Relaxed structures: Ca3Pd2Sn3

One point defect at a time was put into Ca3Pd2Sn3: Ca vacancy (14-fold site); Sn vacancy (3-fold site). The perfect cell has 32 atoms. Its lattice was held, and the atoms relaxed.

Ca3Pd2Sn3 (P-1), relaxed in r2SCAN:
{"group": "P-1", "cell": {"a": 4.653, "b": 5.279, "c": 8.618, "alpha": 79.13, "beta": 74.34, "gamma": 90.0}, "sites": [["Ca", "1a", 0, 0, 0], ["Ca", "2i", 0.1551, 0.5827, 0.6895], ["Pd", "2i", 0.2175, 0.109, 0.565], ["Sn", "1e", 0.5, 0.5, 0], ["Sn", "2i", 0.3612, 0.9165, 0.2775]]}

Ca3Pd2Sn3 (P-1), relaxed in PBEsol:
{"group": "P-1", "cell": {"a": 4.617, "b": 5.233, "c": 8.511, "alpha": 78.92, "beta": 74.26, "gamma": 90.0}, "sites": [["Ca", "1a", 0, 0, 0], ["Ca", "2i", 0.1557, 0.5837, 0.688], ["Pd", "2i", 0.2186, 0.112, 0.5629], ["Sn", "1e", 0.5, 0.5, 0], ["Sn", "2i", 0.3625, 0.9156, 0.275]]}

A neutral Ca vacancy (14-fold site) in Ca3Pd2Sn3 (P-1), 32-atom cell, relaxed in r2SCAN:
{"group": "P-1", "cell": {"a": 9.218, "b": 9.306, "c": 10.922, "alpha": 102.3, "beta": 110.7, "gamma": 104.62}, "sites": [["Ca", "1c", 0, 0.5, 0], ["Ca", "2i", 0.0541, 0.6048, 0.3671], ["Ca", "2i", 0.0551, 0.1027, 0.3491], ["Ca", "2i", 0.4199, 0.1378, 0.1329], ["Ca", "2i", 0.449, 0.6463, 0.1358], ["Ca", "2i", 0.4973, 0.2512, 0.4973], ["Pd", "2i", 0.2236, 0.2194, 0.6588], ["Pd", "2i", 0.2411, 0.7283, 0.6701], ["Pd", "2i", 0.2705, 0.5248, 0.8366], ["Pd", "2i", 0.2779, 0.0285, 0.834], ["Sn", "2i", 0.1735, 0.2652, 0.9001], ["Sn", "2i", 0.1815, 0.7726, 0.9027], ["Sn", "2i", 0.2509, 0.3788, 0.2517], ["Sn", "2i", 0.2544, 0.8749, 0.2563], ["Sn", "2i", 0.3191, 0.9785, 0.5933], ["Sn", "2i", 0.3207, 0.4791, 0.5996]]}

A neutral Ca vacancy (14-fold site) in Ca3Pd2Sn3 (P-1), 32-atom cell, relaxed in PBEsol:
{"group": "P-1", "cell": {"a": 9.094, "b": 9.233, "c": 10.814, "alpha": 102.33, "beta": 110.47, "gamma": 104.7}, "sites": [["Ca", "1c", 0, 0.5, 0], ["Ca", "2i", 0.0527, 0.6036, 0.367], ["Ca", "2i", 0.0529, 0.1033, 0.3514], ["Ca", "2i", 0.4256, 0.1398, 0.133], ["Ca", "2i", 0.4505, 0.6461, 0.1356], ["Ca", "2i", 0.497, 0.2505, 0.4968], ["Pd", "2i", 0.2204, 0.2188, 0.6592], ["Pd", "2i", 0.2363, 0.7266, 0.669], ["Pd", "2i", 0.272, 0.5258, 0.8379], ["Pd", "2i", 0.2813, 0.0294, 0.8351], ["Sn", "2i", 0.1719, 0.2641, 0.9024], ["Sn", "2i", 0.18, 0.7743, 0.9057], ["Sn", "2i", 0.2507, 0.3781, 0.2512], ["Sn", "2i", 0.2524, 0.8744, 0.2539], ["Sn", "2i", 0.3183, 0.9779, 0.5912], ["Sn", "2i", 0.3213, 0.4787, 0.5983]]}

A neutral Sn vacancy (3-fold site) in Ca3Pd2Sn3 (P-1), 32-atom cell, relaxed in r2SCAN:
31
Lattice="-7.2477 2.3266 -5.1995 0 9.3065 0 9.3482 2.3266 -5.1465" pbc="T T T"
Ca -0.934 4.689 -8.168
Ca -0.929 9.262 -8.199
Sn 1.54 11.639 -8.082
Sn 1.622 6.983 -7.468
Ca 4.09 4.552 -7.298
Ca 4.087 9.418 -7.299
Pd -2.499 9.293 -5.768
Pd -2.446 4.664 -5.724
Pd 5.903 6.96 -5.713
Pd 5.941 11.67 -5.709
Sn -1.173 6.992 -5.558
Sn 7.187 9.3 -5.594
Sn -1.201 11.619 -5.62
Ca 9.22 2.584 -5.16
Ca 1.044 4.591 -5.195
Ca 9.267 6.751 -5.159
Ca 1.076 9.356 -5.185
Sn 3.285 6.942 -4.809
Sn -5.141 9.313 -4.846
Pd -3.771 2.298 -4.616
Sn 3.331 2.34 -4.57
Sn -4.985 4.65 -4.625
Pd 4.715 4.647 -4.617
Pd -3.795 7.009 -4.629
Pd 4.549 9.289 -4.561
Ca -1.985 4.607 -3.006
Ca -2.002 9.343 -3.041
Sn 0.564 2.33 -2.814
Sn 0.476 6.983 -2.547
Ca 3.034 4.691 -2.178
Ca 2.977 9.283 -2.14

A neutral Sn vacancy (3-fold site) in Ca3Pd2Sn3 (P-1), 32-atom cell, relaxed in PBEsol:
31
Lattice="-7.143 2.3084 -5.1332 0 9.2335 0 9.2412 2.3084 -5.12" pbc="T T T"
Ca -0.908 4.655 -8.093
Ca -0.907 9.188 -8.116
Sn 1.538 11.546 -7.903
Sn 1.621 6.929 -7.428
Ca 4.08 4.537 -7.238
Ca 4.07 9.325 -7.238
Pd -2.42 4.625 -5.689
Pd 5.837 6.9 -5.687
Pd -2.469 9.222 -5.717
Pd 5.867 11.58 -5.678
Sn 7.125 9.228 -5.56
Sn -1.146 11.527 -5.589
Sn -1.131 6.935 -5.505
Ca 9.098 2.551 -5.123
Ca 1.045 4.575 -5.143
Ca 9.138 6.707 -5.12
Ca 1.073 9.265 -5.135
Sn 3.251 6.893 -4.756
Sn -5.086 9.239 -4.78
Pd -3.702 2.284 -4.563
Sn 3.273 2.323 -4.584
Sn -4.943 4.614 -4.612
Pd 4.685 4.608 -4.568
Pd -3.725 6.95 -4.567
Pd 4.532 9.224 -4.516
Ca -1.962 4.559 -2.985
Ca -1.978 9.282 -3.01
Sn 0.587 2.314 -2.767
Sn 0.471 6.927 -2.524
Ca 3.011 4.655 -2.165
Ca 2.956 9.202 -2.133
